Computed properties of AgIn3P2Se2 (P-4m2)

The starting structure is a calculated one, made by putting other elements into a structure from the Materials Project or the Crystallography Open Database and relaxing it with the learned potential PET-OMat.

We optimised the atoms and lattice with plane-wave r2SCAN in VASP, keeping the symmetry. We then ran the hybrid HSE06 (VASP) on the result. For comparison we relaxed it with PBEsol (VASP) and the machine-learned potential MACE-MPA-0.

Computing times, on virtual CPUs of a shared Intel Xeon server
Method | k-points | One run
r2SCAN (VASP) | 9×9×3 | not given
r2SCAN (GPAW) | 9×9×3 | 2.6 min on 6 CPUs
PBEsol (VASP) | 9×9×3 | not given
LAK (VASP) | 9×9×3 | not given
M06-SX (VASP) | 5×5×2 | not given
HSE06 (VASP) | 10×10×4 | not given
MACE-MPA-0 | n/a | under 1 s on 1 CPU
One run is the wall time to compute the 8-atom cell from scratch, at fixed geometry with those k-points, plus any analysis of its bands, orbitals and charges, which differs between methods. HSE06 (VASP) takes its exact exchange from every second k-point along each axis.

The formation energy's elemental references include orthorhombic P.

The crystal is tetragonal, P-4m2 (No. 115), with a = 4.192 Å, c = 12.231 Å. Its sites are P 2g (0, 1/2, 0.3798); Se 2g (1/2, 0, 0.1321); Ag 1a (0, 0, 0); In 1d (0, 0, 1/2), 2f (1/2, 1/2, 0.2603). Ag has 4 Se at 2.65 Å.

At 0 K, MACE-MPA-0 finds no imaginary vibration in a supercell of 32 atoms.

Band gap (eV): r2SCAN gives 0.42, HSE06 gives 0.93, PBEsol gives 0.00
Formation energy (eV/atom): r2SCAN gives −0.447, PBEsol gives −0.283, MACE-MPA-0 gives −0.324
Volume per atom (Å³): r2SCAN gives 26.86, PBEsol gives 26.34, MACE-MPA-0 gives 27.83
Bulk modulus (GPa): MACE-MPA-0 gives 51
Harmonic-mean electron mass (m_e): r2SCAN gives 0.060
Harmonic-mean hole mass (m_e): r2SCAN gives 0.17

In r2SCAN the gap is direct; the valence edge is mainly Se p and Ag d; the conduction edge is mainly In s and P s.